Relaxed structures: Zn5S4Se

In Zn5S4Se, every Zn atom was replaced by Mg, Cd or Hg. Each began in the structure of Zn5S4Se, and the atoms and the lattice relaxed within its symmetry.

Zn5S4Se (Cm), relaxed in r2SCAN (VASP):
{"group": "Cm", "cell": {"a": 12.763, "b": 3.849, "c": 9.424, "beta": 119.54}, "sites": [["S", "2a", 0.1023, 0.5, 0.1522], ["S", "2a", 0.1977, 0, 0.5441], ["S", "2a", 0.4017, 0, 0.3555], ["S", "2a", 0.4975, 0.5, 0.7475], ["Se", "2a", 0.3009, 0.5, 0.951], ["Zn", "2a", 0.0078, 0, 0.0019], ["Zn", "2a", 0.0986, 0.5, 0.3979], ["Zn", "2a", 0.1929, 0, 0.788], ["Zn", "2a", 0.3021, 0.5, 0.2107], ["Zn", "2a", 0.3985, 0, 0.6013]]}

Zn5S4Se (Cm), relaxed in WC (SIESTA):
{"group": "Cm", "cell": {"a": 12.777, "b": 3.85, "c": 9.442, "beta": 119.51}, "sites": [["S", "2a", 0.1024, 0.5, 0.1522], ["S", "2a", 0.1974, 0, 0.5432], ["S", "2a", 0.402, 0, 0.3564], ["S", "2a", 0.4971, 0.5, 0.7472], ["Se", "2a", 0.3014, 0.5, 0.9516], ["Zn", "2a", 0.009, 0, 0.0019], ["Zn", "2a", 0.0984, 0.5, 0.3973], ["Zn", "2a", 0.192, 0, 0.7863], ["Zn", "2a", 0.3022, 0.5, 0.2121], ["Zn", "2a", 0.3981, 0, 0.6017]]}

Mg5S4Se (Cm), relaxed in WC (SIESTA):
{"group": "Cm", "cell": {"a": 13.496, "b": 4.072, "c": 9.967, "beta": 119.61}, "sites": [["Mg", "2a", 0.0085, 0, 0.0019], ["Mg", "2a", 0.0978, 0.5, 0.397], ["Mg", "2a", 0.1932, 0, 0.7879], ["Mg", "2a", 0.3026, 0.5, 0.211], ["Mg", "2a", 0.3979, 0, 0.602], ["S", "2a", 0.1025, 0.5, 0.1522], ["S", "2a", 0.197, 0, 0.543], ["S", "2a", 0.4017, 0, 0.3565], ["S", "2a", 0.4973, 0.5, 0.7471], ["Se", "2a", 0.3016, 0.5, 0.9515]]}

Cd5S4Se (Cm), relaxed in WC (SIESTA):
{"group": "Cm", "cell": {"a": 13.821, "b": 4.168, "c": 10.209, "beta": 119.55}, "sites": [["Cd", "2a", 0.008, 0, 0.0017], ["Cd", "2a", 0.0979, 0.5, 0.3971], ["Cd", "2a", 0.1935, 0, 0.7884], ["Cd", "2a", 0.3025, 0.5, 0.2105], ["Cd", "2a", 0.398, 0, 0.602], ["S", "2a", 0.1023, 0.5, 0.1519], ["S", "2a", 0.1972, 0, 0.5434], ["S", "2a", 0.4016, 0, 0.356], ["S", "2a", 0.4975, 0.5, 0.7473], ["Se", "2a", 0.3016, 0.5, 0.9516]]}

Hg5S4Se (Cm), relaxed in WC (SIESTA):
{"group": "Cm", "cell": {"a": 13.982, "b": 4.212, "c": 10.323, "beta": 119.6}, "sites": [["Hg", "2a", 0.0085, 0, 0.0019], ["Hg", "2a", 0.0972, 0.5, 0.396], ["Hg", "2a", 0.1929, 0, 0.787], ["Hg", "2a", 0.3031, 0.5, 0.2114], ["Hg", "2a", 0.3975, 0, 0.6028], ["S", "2a", 0.1026, 0.5, 0.1519], ["S", "2a", 0.197, 0, 0.5428], ["S", "2a", 0.402, 0, 0.3568], ["S", "2a", 0.4974, 0.5, 0.7474], ["Se", "2a", 0.3017, 0.5, 0.9519]]}
